Computed properties of Pb4Sn2STe5 (P3m1)

The starting structure is that of PbTe (Fm-3m), with 1/3 of the Pb replaced by Sn and 1/6 of the Te replaced by S in one ordered arrangement.

Method
Structure relaxed by PBEsol in our DFT code. Also run on that structure: the hybrid HSE06 (VASP). Relaxed separately: the machine-learned potential MACE-MPA-0.

Computing times, on virtual CPUs of a shared AMD EPYC server
Method | k-points | One run
PBEsol (our DFT code) | 8×8×2 | 92 s on 1 CPU
r2SCAN (our DFT code) | 8×8×2 | 73 s on 1 CPU
TASK (VASP) | 8×8×2 | not given
HSE06 (VASP) | 8×8×2 | not given
TPSSh (VASP) | 4×4×1 | not given
MACE-MPA-0 | n/a | under 1 s on 1 CPU
One run is the wall time to compute the 12-atom cell from scratch, at fixed geometry with those k-points, plus any analysis of its bands, orbitals and charges, which differs between methods. HSE06 (VASP) takes its exact exchange from every second k-point along each axis. Semilocal runs correct the energies, forces and stresses of TPSSh (VASP) for a coarse k-mesh, and a single run's time leaves them out.

Spin-orbit coupling is left out of the properties listed below, though the crystal holds Pb and Te. The formation energy's elemental references include the S8 molecule.

Properties
Property | Method and value
Band gap (eV) | PBEsol gives 0.26, HSE06 gives 0.62
Formation energy (eV/atom) | PBEsol gives −0.364, MACE-MPA-0 gives −0.396
Volume per atom (Å³) | PBEsol gives 31.22, MACE-MPA-0 gives 33.17
Bulk modulus (GPa) | PBEsol gives 47
Shear modulus (GPa) | PBEsol gives 28

The PBEsol gap is so narrow that the bands may be crossed or inverted. TASK in the program VASP disagrees on the band gap, giving 1.00 eV.

Stability
The polar vibrations of monochalcogenides of Ge, Sn or Pb are sensitive to the pseudopotential, the basis and, with a narrow gap or none, the k-mesh. Under one functional, two programs can differ on them by tens of cm⁻¹, and even on whether the cell is stable, so a difference between methods needn't come from the functional. At 0 K, PBEsol finds no imaginary vibration at the zone centre, though r2SCAN in our DFT code finds it unstable, with imaginary vibration at the zone centre (down to 27i cm⁻¹).

Structure
The crystal is trigonal (P3m1). Its primitive cell in POSCAR format:
Pb4Sn2STe5
1.0
4.4547 0 0
-2.2273 3.8578 0
0 0 21.8017
S Sn Te Pb
1 2 5 4
Direct
0.3333 0.6667 0.6652
0.6667 0.3333 0.5996
0.3333 0.6667 0.9063
0 0 0.9895
0.3333 0.6667 0.1652
0.6667 0.3333 0.3405
0 0 0.5166
0.6667 0.3333 0.8243
0.6667 0.3333 0.0772
0 0 0.2524
0.3333 0.6667 0.4279
0 0 0.7351